Relaxed structures: CsK2Cl3

Films of CsK2Cl3 with (010) faces were cut to different thicknesses. Each has the bulk's composition, and bare surfaces. Indices refer to the conventional cell of the ordered crystal (Immm). The in-plane lattice was held at the bulk's, and all atoms relaxed.

CsK2Cl3 (Immm), relaxed in PBEsol:
{"group": "Immm", "cell": {"a": 4.541, "b": 6.558, "c": 13.77}, "sites": [["Cl", "2d", 0, 0.5, 0], ["Cl", "4j", 0, 0.5, 0.3176], ["Cs", "2a", 0, 0, 0], ["K", "4i", 0, 0, 0.3342]]}

CsK2Cl3 (Immm), relaxed in r2SCAN:
{"group": "Immm", "cell": {"a": 4.579, "b": 6.632, "c": 13.944}, "sites": [["Cl", "2d", 0, 0.5, 0], ["Cl", "4j", 0, 0.5, 0.3162], ["Cs", "2a", 0, 0, 0], ["K", "4i", 0, 0, 0.3346]]}

The (010) surface of CsK2Cl3 (Immm), 6.6 Å film, relaxed in HSE06:
12
Lattice="14.0099 0 0 0 4.6225 0 0 0 16.2794" pbc="T T F"
Cs 7.005 2.311 6.182
Cl 4.431 0 6.454
Cl 9.579 0 6.454
Cl 0 0 6.696
K 2.25 2.311 6.71
K 11.759 2.311 6.71
K 4.754 0 9.569
K 9.255 0 9.569
Cl 7.005 2.311 9.583
Cl 2.574 2.311 9.825
Cl 11.436 2.311 9.825
Cs 0 0 10.097

The (010) surface of CsK2Cl3 (Immm), 6.6 Å film, relaxed in PBEsol:
12
Lattice="13.7699 0 0 0 4.5408 0 0 0 16.2794" pbc="T T F"
Cs 6.885 2.27 6.217
Cl 4.36 0 6.483
Cl 9.41 0 6.483
Cl 0 0 6.726
K 2.212 2.27 6.73
K 11.558 2.27 6.73
K 4.673 0 9.549
K 9.097 0 9.549
Cl 6.885 2.27 9.554
Cl 2.525 2.27 9.796
Cl 11.245 2.27 9.796
Cs 0 0 10.063

The (010) surface of CsK2Cl3 (Immm), 6.6 Å film, relaxed in r2SCAN:
12
Lattice="13.9439 0 0 0 4.5786 0 0 0 16.2794" pbc="T T F"
Cs 6.972 2.289 6.157
Cl 4.395 0 6.467
Cl 9.549 0 6.467
Cl 0 0 6.728
K 2.231 2.289 6.722
K 11.713 2.289 6.722
K 4.741 0 9.558
K 9.203 0 9.558
Cl 6.972 2.289 9.551
Cl 2.577 2.289 9.812
Cl 11.367 2.289 9.812
Cs 0 0 10.122

The (010) surface of CsK2Cl3 (Immm), 9.8 Å film, relaxed in HSE06:
18
Lattice="14.0099 0 0 0 4.6225 0 0 0 19.5587" pbc="T T F"
Cl 0 0 6.396
Cs 7.005 2.311 6.36
Cl 4.443 0 6.569
Cl 9.567 0 6.569
K 2.278 2.311 6.603
K 11.732 2.311 6.603
Cs 0 0 9.779
K 4.701 0 9.779
K 9.309 0 9.779
Cl 2.528 2.311 9.779
Cl 7.005 2.311 9.779
Cl 11.482 2.311 9.779
Cl 4.443 0 12.99
Cl 9.567 0 12.99
K 2.278 2.311 12.955
K 11.732 2.311 12.955
Cl 0 0 13.162
Cs 7.005 2.311 13.198

The (010) surface of CsK2Cl3 (Immm), 9.8 Å film, relaxed in PBEsol:
18
Lattice="13.7699 0 0 0 4.5408 0 0 0 19.5587" pbc="T T F"
Cl 0 0 6.449
Cs 6.885 2.27 6.425
Cl 4.371 0 6.631
Cl 9.399 0 6.631
K 2.235 2.27 6.657
K 11.535 2.27 6.657
Cs 0 0 9.779
K 4.626 0 9.779
K 9.144 0 9.779
Cl 2.486 2.27 9.779
Cl 6.885 2.27 9.779
Cl 11.284 2.27 9.779
Cl 4.371 0 12.928
Cl 9.399 0 12.928
K 2.235 2.27 12.902
K 11.535 2.27 12.902
Cl 0 0 13.11
Cs 6.885 2.27 13.134

The (010) surface of CsK2Cl3 (Immm), 9.8 Å film, relaxed in r2SCAN:
18
Lattice="13.9439 0 0 0 4.5786 0 0 0 19.5587" pbc="T T F"
Cl 0 0 6.406
Cs 6.972 2.289 6.366
Cl 4.406 0 6.607
Cl 9.538 0 6.607
K 2.256 2.289 6.627
K 11.688 2.289 6.627
Cs 0 0 9.779
K 4.692 0 9.779
K 9.252 0 9.779
Cl 2.535 2.289 9.779
Cl 6.972 2.289 9.779
Cl 11.409 2.289 9.779
K 2.256 2.289 12.932
K 11.688 2.289 12.932
Cl 4.406 0 12.952
Cl 9.538 0 12.952
Cl 0 0 13.152
Cs 6.972 2.289 13.193

The (010) surface of CsK2Cl3 (Immm), 13.1 Å film, relaxed in HSE06:
24
Lattice="14.0099 0 0 0 4.6225 0 0 0 22.8381" pbc="T T F"
Cs 7.005 2.311 6.234
Cl 0 0 6.462
Cl 4.432 0 6.524
Cl 9.578 0 6.524
K 2.268 2.311 6.638
K 11.742 2.311 6.638
Cl 7.005 2.311 9.607
K 4.69 0 9.713
K 9.32 0 9.713
Cl 2.538 2.311 9.825
Cl 11.472 2.311 9.825
Cs 0 0 9.851
Cl 4.467 0 13.013
Cl 9.543 0 13.013
Cs 7.005 2.311 12.987
K 2.315 2.311 13.125
K 11.695 2.311 13.125
Cl 0 0 13.231
K 4.737 0 16.2
K 9.273 0 16.2
Cl 2.573 2.311 16.314
Cl 11.437 2.311 16.314
Cl 7.005 2.311 16.376
Cs 0 0 16.604

The (010) surface of CsK2Cl3 (Immm), 13.1 Å film, relaxed in PBEsol:
24
Lattice="13.7699 0 0 0 4.5408 0 0 0 22.8381" pbc="T T F"
Cs 6.885 2.27 6.321
Cl 0 0 6.545
Cl 4.363 0 6.617
Cl 9.407 0 6.617
K 2.228 2.27 6.724
K 11.542 2.27 6.724
Cl 6.885 2.27 9.632
K 4.618 0 9.749
K 9.152 0 9.749
Cs 0 0 9.879
Cl 2.494 2.27 9.858
Cl 11.276 2.27 9.858
Cl 4.391 0 12.98
Cl 9.379 0 12.98
Cs 6.885 2.27 12.96
K 2.267 2.27 13.089
K 11.503 2.27 13.089
Cl 0 0 13.206
K 4.657 0 16.114
K 9.113 0 16.114
Cl 2.522 2.27 16.221
Cl 11.248 2.27 16.221
Cl 6.885 2.27 16.293
Cs 0 0 16.517

The (010) surface of CsK2Cl3 (Immm), 13.1 Å film, relaxed in r2SCAN:
24
Lattice="13.9439 0 0 0 4.5786 0 0 0 22.8381" pbc="T T F"
Cs 6.972 2.289 6.237
Cl 0 0 6.49
Cl 4.398 0 6.578
Cl 9.546 0 6.578
K 2.25 2.289 6.681
K 11.694 2.289 6.681
Cl 6.972 2.289 9.602
K 4.683 0 9.735
K 9.26 0 9.735
Cl 2.544 2.289 9.845
Cl 11.4 2.289 9.845
Cs 0 0 9.867
Cl 4.428 0 12.993
Cl 9.516 0 12.993
Cs 6.972 2.289 12.971
K 2.289 2.289 13.103
K 11.655 2.289 13.103
Cl 0 0 13.236
K 4.722 0 16.157
K 9.222 0 16.157
Cl 2.574 2.289 16.26
Cl 6.972 2.289 16.349
Cl 11.37 2.289 16.26
Cs 0 0 16.601
